In4SiGe3O14 (R-3m)

This crystal was modelled from In2Ge2O7 (Fd-3m) by replacing 25% of the Ge by Si in an ordered pattern.

Method
PBE: plane-wave DFT, gave the structure
r2SCAN0: hybrid DFT, at the PBE geometry
SevenNet-0+D3(BJ): machine-learned potential, relaxed for itself

Computing times, on virtual CPUs of a shared Intel Xeon (Granite Rapids) server
Method | k-points | One run
PBE | 4×4×4 | 77 s on 1 CPU
r2SCAN0 | 2×2×2 | 57 s on 4 CPUs
SevenNet-0+D3(BJ) | n/a | 1 s on 1 CPU
One run is the wall time to compute the 22-atom cell from scratch, at fixed geometry with those k-points, plus any analysis of its bands, orbitals and charges, which differs between methods.

Structure
data_In4SiGe3O14
_symmetry_space_group_name_H-M 'R-3m'
_symmetry_Int_Tables_number 166
_cell_length_a 6.956
_cell_length_b 6.956
_cell_length_c 16.801
_cell_angle_alpha 90
_cell_angle_beta 90
_cell_angle_gamma 120
loop_
_atom_site_label
_atom_site_fract_x
_atom_site_fract_y
_atom_site_fract_z
O1 0 0 0.1265
O2 0.3935 0.1967 0.0301
O3 0.0779 0.5389 0.1096
Si1 0 0 0.5
Ge1 0 0.5 0
In1 0 0 0
In2 0 0.5 0.5

In has 8 O at 2.12 to 2.47 Å; Si has 6 O at 1.81 Å; Ge has 6 O at 1.90 to 1.92 Å.

Properties
Property | PBE | r2SCAN0 | SevenNet-0+D3(BJ)
Band gap (eV) | 1.15 | 3.88 | n/a
Formation energy (eV/atom) | −1.703 | n/a | −1.874
Volume per atom (Å³) | 10.67 | n/a | 10.51
Bulk modulus (GPa) | 200 | n/a | 213
Harmonic-mean electron mass (m_e) | 0.192 | n/a | n/a
Shear modulus (GPa) | 80 | n/a | 82
Debye temperature from elasticity (K) | 528 | n/a | 534

In PBE the gap is nearly direct; the valence edge is mainly O p; the conduction edge is mainly In s and O s.

Stability
At 0 K, PBE finds it unstable, with imaginary vibration at the zone centre (down to 51i cm⁻¹).